Relaxed structures: MgScNO

In MgScNO, a fraction x of the Sc atoms was replaced by Lu. Every composition used one cell of 12 atoms with 3 of these sites, and the atoms and the lattice relaxed.

MgScNO (P4/mmm), relaxed in HSE06 (our DFT code):
{"group": "P4/mmm", "cell": {"a": 3.108, "c": 4.355}, "sites": [["Mg", "1a", 0, 0, 0], ["N", "1b", 0, 0, 0.5], ["O", "1c", 0.5, 0.5, 0], ["Sc", "1d", 0.5, 0.5, 0.5]]}

MgScNO (P4/mmm), relaxed in PBEsol (our DFT code):
{"group": "P4/mmm", "cell": {"a": 3.1, "c": 4.355}, "sites": [["Mg", "1a", 0, 0, 0], ["N", "1b", 0, 0, 0.5], ["O", "1c", 0.5, 0.5, 0], ["Sc", "1d", 0.5, 0.5, 0.5]]}

MgScNO (P4/mmm), relaxed in LDA (VASP):
{"group": "P4/mmm", "cell": {"a": 3.073, "c": 4.317}, "sites": [["Mg", "1a", 0, 0, 0], ["N", "1b", 0, 0, 0.5], ["O", "1c", 0.5, 0.5, 0], ["Sc", "1d", 0.5, 0.5, 0.5]]}

MgScNO (P4/mmm), relaxed in HISS (our DFT code):
{"group": "P4/mmm", "cell": {"a": 3.1, "c": 4.344}, "sites": [["Mg", "1a", 0, 0, 0], ["N", "1b", 0, 0, 0.5], ["O", "1c", 0.5, 0.5, 0], ["Sc", "1d", 0.5, 0.5, 0.5]]}

Mg3LuSc2N3O3 (C2/m), relaxed in PBEsol (our DFT code):
{"group": "C2/m", "cell": {"a": 9.832, "b": 4.464, "c": 6.25, "beta": 107.64}, "sites": [["Lu", "2d", 0, 0.5, 0.5], ["Mg", "2b", 0, 0.5, 0], ["Mg", "4i", 0.166, 0, 0.3303], ["N", "2c", 0, 0, 0.5], ["N", "4i", 0.1695, 0.5, 0.8402], ["O", "2a", 0, 0, 0], ["O", "4i", 0.1702, 0.5, 0.3303], ["Sc", "4i", 0.1678, 0, 0.8366]]}

Mg3LuSc2N3O3 (C2/m), relaxed in LDA (VASP):
{"group": "C2/m", "cell": {"a": 9.749, "b": 4.424, "c": 6.196, "beta": 107.65}, "sites": [["Lu", "2d", 0, 0.5, 0.5], ["Mg", "2b", 0, 0.5, 0], ["Mg", "4i", 0.1661, 0, 0.3304], ["N", "2c", 0, 0, 0.5], ["N", "4i", 0.1694, 0.5, 0.8401], ["O", "2a", 0, 0, 0], ["O", "4i", 0.1702, 0.5, 0.3303], ["Sc", "4i", 0.1676, 0, 0.8366]]}

Mg3LuSc2N3O3 (C2/m), relaxed in HISS (our DFT code):
{"group": "C2/m", "cell": {"a": 9.819, "b": 4.474, "c": 6.248, "beta": 107.46}, "sites": [["Lu", "2d", 0, 0.5, 0.5], ["Mg", "2b", 0, 0.5, 0], ["Mg", "4i", 0.1659, 0, 0.3301], ["N", "2c", 0, 0, 0.5], ["N", "4i", 0.1699, 0.5, 0.8411], ["O", "2a", 0, 0, 0], ["O", "4i", 0.1705, 0.5, 0.3299], ["Sc", "4i", 0.1679, 0, 0.8367]]}

Mg3Lu2ScN3O3 (C2/m), relaxed in PBEsol (our DFT code):
{"group": "C2/m", "cell": {"a": 9.923, "b": 4.533, "c": 6.323, "beta": 107.21}, "sites": [["Lu", "4i", 0.1662, 0.5, 0.8303], ["Mg", "2a", 0, 0, 0], ["Mg", "4i", 0.1669, 0.5, 0.3359], ["N", "2d", 0, 0.5, 0.5], ["N", "4i", 0.1639, 0, 0.8263], ["O", "2b", 0, 0.5, 0], ["O", "4i", 0.163, 0, 0.3363], ["Sc", "2c", 0, 0, 0.5]]}

Mg3Lu2ScN3O3 (C2/m), relaxed in r2SCAN (our DFT code):
{"group": "C2/m", "cell": {"a": 9.95, "b": 4.551, "c": 6.343, "beta": 107.14}, "sites": [["Lu", "4i", 0.1662, 0.5, 0.8304], ["Mg", "2a", 0, 0, 0], ["Mg", "4i", 0.1671, 0.5, 0.3361], ["N", "2d", 0, 0.5, 0.5], ["N", "4i", 0.1639, 0, 0.8263], ["O", "2b", 0, 0.5, 0], ["O", "4i", 0.1631, 0, 0.3363], ["Sc", "2c", 0, 0, 0.5]]}

Mg3Lu2ScN3O3 (C2/m), relaxed in HISS (our DFT code):
{"group": "C2/m", "cell": {"a": 9.917, "b": 4.549, "c": 6.327, "beta": 107.0}, "sites": [["Lu", "4i", 0.1663, 0.5, 0.8304], ["Mg", "2a", 0, 0, 0], ["Mg", "4i", 0.1669, 0.5, 0.3362], ["N", "2d", 0, 0.5, 0.5], ["N", "4i", 0.1635, 0, 0.8253], ["O", "2b", 0, 0.5, 0], ["O", "4i", 0.1625, 0, 0.3366], ["Sc", "2c", 0, 0, 0.5]]}

MgLuNO (P4/mmm), relaxed in PBEsol (our DFT code):
{"group": "P4/mmm", "cell": {"a": 3.249, "c": 4.455}, "sites": [["Lu", "1d", 0.5, 0.5, 0.5], ["Mg", "1a", 0, 0, 0], ["N", "1b", 0, 0, 0.5], ["O", "1c", 0.5, 0.5, 0]]}

MgLuNO (P4/mmm), relaxed in HISS (our DFT code):
{"group": "P4/mmm", "cell": {"a": 3.262, "c": 4.452}, "sites": [["Lu", "1d", 0.5, 0.5, 0.5], ["Mg", "1a", 0, 0, 0], ["N", "1b", 0, 0, 0.5], ["O", "1c", 0.5, 0.5, 0]]}
